Relaxed structures: Sc2GeTe4

Films of Sc2GeTe4 with (001) faces were cut to different thicknesses. Each has the bulk's composition, and bare surfaces. Indices refer to the conventional cell of the ordered crystal (C2/m). The in-plane lattice was held at the bulk's, and all atoms relaxed.

Sc2GeTe4 (P-1), relaxed in r2SCAN:
{"group": "P-1", "cell": {"a": 4.165, "b": 7.251, "c": 8.039, "alpha": 115.26, "beta": 105.0, "gamma": 90.01}, "sites": [["Ge", "1a", 0, 0, 0], ["Sc", "2i", 0.2598, 0.2783, 0.5197], ["Te", "2i", 0.1226, 0.4554, 0.2451], ["Te", "2i", 0.3645, 0.0223, 0.7289]]}

Sc2GeTe4 (started in P-1), relaxed in PBEsol (doubtful: it relaxed to a cell whose proportions differ from the given one's by over 8%):
{"group": "C2/m", "cell": {"a": 15.294, "b": 4.094, "c": 7.119, "beta": 116.13}, "sites": [["Ge", "2a", 0, 0, 0], ["Sc", "4i", 0.2423, 0.5, 0.7222], ["Te", "4i", 0.1198, 0, 0.4577], ["Te", "4i", 0.1344, 0.5, 0.9733]]}

The (001) surface of Sc2GeTe4 (P-1), 6.4 Å film, relaxed in r2SCAN:
7
Lattice="8.0382 -0.0083 0 -1.0759 4.0239 0 0 0 18.8531" pbc="T T F"
Te 3.615 3.123 7.176
Te 0.202 2.213 8.16
Sc 5.553 1.487 8.546
Ge 3.063 0.823 9.427
Sc 0.572 0.158 10.307
Te 4.847 3.457 10.693
Te 1.435 2.546 11.677

The (001) surface of Sc2GeTe4 (P-1), 6.4 Å film, relaxed in PBEsol:
7
Lattice="7.9157 -0.0035 0 -1.0572 3.9544 0 0 0 18.8531" pbc="T T F"
Te 3.507 3.059 7.197
Te 0.239 2.174 8.189
Sc 5.47 1.471 8.541
Ge 3.017 0.81 9.427
Sc 0.563 0.15 10.312
Te 4.737 3.401 10.664
Te 1.468 2.517 11.656

The (001) surface of Sc2GeTe4 (P-1), 12.8 Å film, relaxed in r2SCAN:
14
Lattice="8.0382 -0.0083 0 -1.0759 4.0239 0 0 0 25.2435" pbc="T T F"
Te 3.681 0.991 6.321
Sc 5.6 1.503 8.196
Ge 2.745 0.74 8.797
Te 0.241 2.227 8.878
Te 4.403 3.339 9.936
Sc 0.052 0.02 11.172
Te 2.547 0.688 12.364
Te 6.642 1.781 12.879
Sc 1.098 2.456 14.072
Te 3.709 3.153 15.307
Te 0.909 0.25 16.365
Ge 6.443 1.728 16.447
Sc 3.589 0.965 17.048
Te 5.507 1.477 18.923

The (001) surface of Sc2GeTe4 (P-1), 12.8 Å film, relaxed in PBEsol:
14
Lattice="7.9157 -0.0035 0 -1.0572 3.9544 0 0 0 25.2435" pbc="T T F"
Te 3.6 0.971 6.495
Sc 5.517 1.481 8.318
Ge 2.745 0.742 9.043
Te 0.243 2.191 8.982
Te 4.278 3.268 10.086
Sc 0.084 0.03 11.176
Te 2.562 0.691 12.375
Te 6.488 1.741 12.869
Sc 1.05 2.405 14.067
Te 3.714 3.117 15.157
Ge 6.304 1.69 16.201
Te 0.891 0.244 16.262
Sc 3.533 0.95 16.926
Te 5.449 1.46 18.748

The (001) surface of Sc2GeTe4 (P-1), 19.2 Å film, relaxed in r2SCAN:
21
Lattice="8.0382 -0.0083 0 -1.0759 4.0239 0 0 0 31.634" pbc="T T F"
Te 3.68 0.994 6.27
Sc 5.612 1.51 8.125
Ge 2.76 0.748 8.762
Te 0.233 2.228 8.883
Te 4.4 3.341 9.862
Sc 0.042 0.021 11.142
Te 2.55 0.691 12.269
Te 6.578 1.767 12.839
Sc 1.14 2.47 14.024
Te 3.508 3.102 15.647
Ge 6.126 1.645 15.817
Te 0.705 0.198 15.987
Sc 3.073 0.829 17.61
Te 5.673 1.524 18.795
Te 1.663 2.608 19.365
Sc 4.171 3.278 20.492
Te 6.775 3.973 21.772
Te 3.98 1.071 22.751
Ge 1.453 2.551 22.872
Sc 6.639 1.781 23.509
Te 0.533 2.305 25.364

The (001) surface of Sc2GeTe4 (P-1), 19.2 Å film, relaxed in PBEsol:
21
Lattice="7.9157 -0.0035 0 -1.0572 3.9544 0 0 0 31.634" pbc="T T F"
Te 3.607 0.98 6.478
Sc 5.534 1.488 8.292
Ge 2.764 0.753 9.043
Te 0.247 2.196 9.027
Te 4.297 3.277 10.061
Sc 0.085 0.033 11.205
Te 2.585 0.699 12.342
Te 6.45 1.734 12.884
Sc 1.105 2.422 14.059
Te 3.457 3.051 15.632
Ge 6.033 1.621 15.817
Te 0.693 0.194 16.002
Sc 3.046 0.823 17.575
Te 5.616 1.507 18.75
Te 1.566 2.546 19.292
Sc 4.066 3.212 20.429
Te 6.712 3.919 21.573
Te 3.904 1.049 22.607
Ge 1.386 2.492 22.591
Sc 6.532 1.754 23.342
Te 0.544 2.266 25.156
